MgYNO (Pca21)

MgYNO was derived from MgLaNO (Pca21) by replacing La by Y.

Method
Structure relaxed by r2SCAN in the program VASP. Also run on that structure: the hybrid HSE06 (VASP). Relaxed separately: PBEsol (VASP) and the machine-learned potential SevenNet-0.

Computing times, on virtual CPUs of a shared Intel Xeon server
Method | k-points | One run
r2SCAN (VASP) | 4×3×4 | 3.3 min on 2 CPUs
PBEsol (VASP) | 4×3×4 | 3.6 min on 1 CPU
OFR2 (VASP) | 4×3×4 | 2.4 min on 2 CPUs
mBJ (VASP) | 4×3×4 | 30 min on 1 CPU
HSE06 (VASP) | 2×2×3 | 5.7 min on 8 CPUs
DSH (VASP) | 2×2×3 | 8.1 min on 8 CPUs
SevenNet-0 | n/a | under 1 s on 1 CPU
One run is the wall time to compute the 16-atom cell from scratch, at fixed geometry with those k-points, plus any analysis of its bands, orbitals and charges, which differs between methods. One run of DSH (VASP) leaves out the run for its permittivity.

The cell's proportions changed by 28% as it relaxed.

Properties
Property | Method and value
Band gap (eV) | r2SCAN gives 1.24, HSE06 gives 1.84, PBEsol gives 0.64
Formation energy (eV/atom) | r2SCAN gives −2.403, PBEsol gives −2.236, SevenNet-0 gives −2.114
Volume per atom (Å³) | r2SCAN gives 12.93, PBEsol gives 12.59, SevenNet-0 gives 13.29
Bulk modulus (GPa) | r2SCAN gives 126, PBEsol gives 127, SevenNet-0 gives 108
Harmonic-mean electron mass (m_e) | PBEsol gives 0.225
Shear modulus (GPa) | r2SCAN gives 82, PBEsol gives 87, SevenNet-0 gives 58
Debye temperature from elasticity (K) | r2SCAN gives 595, PBEsol gives 606, SevenNet-0 gives 505

In r2SCAN the valence edge is mainly N p; the conduction edge is mainly Y d. mBJ in the program VASP disagrees on the harmonic-mean electron mass, giving 0.403 m_e.

Stability
At 0 K, PBEsol finds no imaginary vibration at the zone centre.

Structure
The crystal is orthorhombic, Pca21 (No. 29), with a = 4.915 Å, b = 8.699 Å, c = 4.840 Å. Its sites are N 4a (0.006, 0.141, 0.460); O 4a (0.049, 0.604, 0.420); Mg 4a (0.454, 0.612, 0.496); Y 4a (0.494, 0.140, 0.466). Y has 5 N at 2.39 to 2.51 and 1 O at 2.26 Å; Mg has 1 N at 2.18 and 3 O at 1.97 to 2.05 Å.